Crystal record: Nb4Cu8Al3Ga (I4/mmm)

Nb4Cu8Al3Ga was modelled from NbPd2Al (P4/mmm) by replacing Pd by Cu, then replacing 25% of the Al by Ga in an ordered pattern.

Structure relaxed by r2SCAN in the program VASP. Relaxed separately: the machine-learned potential PET-OMAD-S and BEEF-vdW (VASP).

Computing times, on virtual CPUs of a shared Intel Xeon server
Method | k-points | One run
r2SCAN (VASP) | 6×6×6 | 2.4 min on 16 CPUs
BEEF-vdW (VASP) | 6×6×6 | 3.2 min on 8 CPUs
PET-OMAD-S | n/a | under 1 s on 1 CPU
One run is the wall time to compute the 16-atom cell from scratch, at fixed geometry with those k-points, plus any analysis of its bands, orbitals and charges, which differs between methods.

BEEF-vdW is a GGA with nonlocal correlation for dispersion forces, fitted with surface chemistry in mind. The density of states is a broadened average over interpolated bands, and can be 20% or more from the value at the Fermi level itself.

The crystal is tetragonal (I4/mmm). Its primitive cell in extended XYZ format, in Å:
16
Lattice="0 5.6703 0 -5.6703 0 0 2.8352 2.8352 6.8811" pbc="T T T"
Ga 1.418 1.418 3.441
Al -1.418 1.418 3.441
Al 1.418 4.253 3.441
Al -1.418 4.253 3.441
Nb -1.418 4.253 6.865
Nb -1.418 1.418 0
Nb -4.253 4.253 0
Nb -1.418 4.253 0.016
Cu -0.001 5.67 1.91
Cu -2.835 5.67 1.91
Cu -0.001 2.836 1.91
Cu -2.835 2.836 1.91
Cu -0.001 5.67 4.971
Cu -2.835 5.67 4.971
Cu -0.001 2.836 4.971
Cu -2.835 2.836 4.971

At 0 K, PET-OMAD-S finds no imaginary vibration in a supercell of 64 atoms.

Method | Formation energy (eV/atom) | Volume per atom (Å³) | Bulk modulus (GPa) | Density of states within 0.4 eV of E_F (states/eV per atom)
r2SCAN | −0.119 | 13.83 | n/a | 0.51
PET-OMAD-S | −0.103 | 13.64 | 141 | n/a
BEEF-vdW | −0.084 | 14.35 | n/a | 0.55

It has no band gap in r2SCAN, and the states at the Fermi level are mainly Nb d and Cu d.